Computed properties of Sc4PtInAlGa (R3m)

This crystal was built from Sc4CoZnGa2 (R-3m) by making a 1 + 1 superlattice of Ga and Al (0001) planes ({111} on the underlying cubic axes), then replacing Co by Pt, then replacing Zn by In.

VASP relaxed the cell in r2SCAN, with PBE PAW potentials (Al, Sc_sv, Ga_d, In_d, Pt), a 450 eV cutoff, Gaussian smearing of 0.1 eV. A copy was also relaxed with PBEsol (GPAW) and the machine-learned potential MACE-MPA-0.

Computing times, on virtual CPUs of a shared Intel Xeon server
Method | k-points | One run
r2SCAN (VASP) | 9×9×9 | not given
r2SCAN (GPAW) | 9×9×9 | 27 min on 8 CPUs
PBEsol (GPAW) | 9×9×9 | 7.2 min on 8 CPUs
MS-PBEl (VASP) | 9×9×9 | not given
MACE-MPA-0 | n/a | under 1 s on 1 CPU
One run is the wall time to compute the 8-atom cell from scratch, at fixed geometry with those k-points, plus any analysis of its bands, orbitals and charges, which differs between methods.

A machine-learned potential finds that this structure, once disturbed, distorts and gains at least 13 meV per atom. The density of states is a broadened average over interpolated bands, and can be 20% or more from the value at the Fermi level itself.

The crystal is trigonal (R3m). Its primitive cell in POSCAR format:
Sc4PtInAlGa
1.0
4.7738 0 0
-2.3869 4.1343 0
0 2.7562 7.9839
Sc Pt In Al Ga
4 1 1 1 1
Direct
0.8808 0.7616 0.3576
0.1224 0.2448 0.6328
0.627 0.254 0.119
0.3661 0.7321 0.9018
0.0142 0.0284 0.9574
0.4963 0.9925 0.5112
0.7479 0.4958 0.7563
0.2454 0.4907 0.2639

Formation energy (eV/atom): r2SCAN gives −0.733, PBEsol gives −0.683, MACE-MPA-0 gives −0.668
Volume per atom (Å³): r2SCAN gives 19.70, PBEsol gives 19.10, MACE-MPA-0 gives 19.85
Density of states at E_F (states/eV per atom): r2SCAN gives 0.48, PBEsol gives 0.58

It has no band gap in r2SCAN, and the states at the Fermi level are mainly Sc d.

At 0 K, MACE-MPA-0 finds a vibration that is very soft or unstable.